Relaxed structures: TiTaNb2Co8

In TiTaNb2Co8, one Nb atom in 4 was replaced by Sc, W or Pb. All runs used one cell of 24 atoms, in which the atoms and the lattice relaxed.

TiTaNb2Co8 (P-4m2), spin-polarized, relaxed in PBEsol:
{"group": "P-4m2", "cell": {"a": 4.683, "c": 6.624}, "sites": [["Co", "4j", 0, 0.2507, 0.1253], ["Co", "4k", 0.2488, 0.5, 0.3745], ["Nb", "2g", 0, 0.5, 0.7445], ["Ta", "1b", 0.5, 0.5, 0], ["Ti", "1d", 0, 0, 0.5]]}

Sc substituting for Nb in TiTaNb2Co8 (P-4m2), 1 in 4, spin-polarized, relaxed in PBEsol:
{"group": "Fmm2", "cell": {"a": 9.381, "b": 9.389, "c": 13.275}, "sites": [["Co", "8c", 0, 0.1244, 0.4372], ["Co", "8c", 0, 0.1267, 0.9355], ["Co", "8d", 0.1248, 0, 0.8127], ["Co", "8d", 0.1259, 0, 0.3136], ["Co", "16e", 0.1261, 0.247, 0.562], ["Co", "16e", 0.2479, 0.1263, 0.6886], ["Nb", "4a", 0, 0, 0.6224], ["Nb", "8b", 0.25, 0.25, 0.378], ["Sc", "4a", 0, 0, 0.1218], ["Ta", "8c", 0, 0.2486, 0.7506], ["Ti", "8d", 0.2484, 0, 0.4992]]}

W substituting for Nb in TiTaNb2Co8 (P-4m2), 1 in 4, spin-polarized, relaxed in PBEsol:
{"group": "Fmm2", "cell": {"a": 9.344, "b": 9.349, "c": 13.224}, "sites": [["Co", "8c", 0, 0.1239, 0.1885], ["Co", "8c", 0, 0.1244, 0.6871], ["Co", "8d", 0.1234, 0, 0.5616], ["Co", "8d", 0.124, 0, 0.0629], ["Co", "16e", 0.1246, 0.2496, 0.3131], ["Co", "16e", 0.2479, 0.1249, 0.437], ["Nb", "4a", 0, 0, 0.8788], ["Nb", "8b", 0.25, 0.25, 0.1223], ["Ta", "8d", 0.248, 0, 0.2516], ["Ti", "8c", 0, 0.2458, 0.498], ["W", "4a", 0, 0, 0.3764]]}

Pb substituting for Nb in TiTaNb2Co8 (P-4m2), 1 in 4, spin-polarized, relaxed in PBEsol:
{"group": "Fmm2", "cell": {"a": 9.41, "b": 9.419, "c": 13.324}, "sites": [["Co", "8c", 0, 0.1235, 0.436], ["Co", "8c", 0, 0.1294, 0.9339], ["Co", "8d", 0.1241, 0, 0.8136], ["Co", "8d", 0.1281, 0, 0.3152], ["Co", "16e", 0.1266, 0.2426, 0.5604], ["Co", "16e", 0.2446, 0.1267, 0.6903], ["Nb", "4a", 0, 0, 0.6226], ["Nb", "8b", 0.25, 0.25, 0.3779], ["Pb", "4a", 0, 0, 0.1211], ["Ta", "8c", 0, 0.2467, 0.7514], ["Ti", "8d", 0.2466, 0, 0.4988]]}
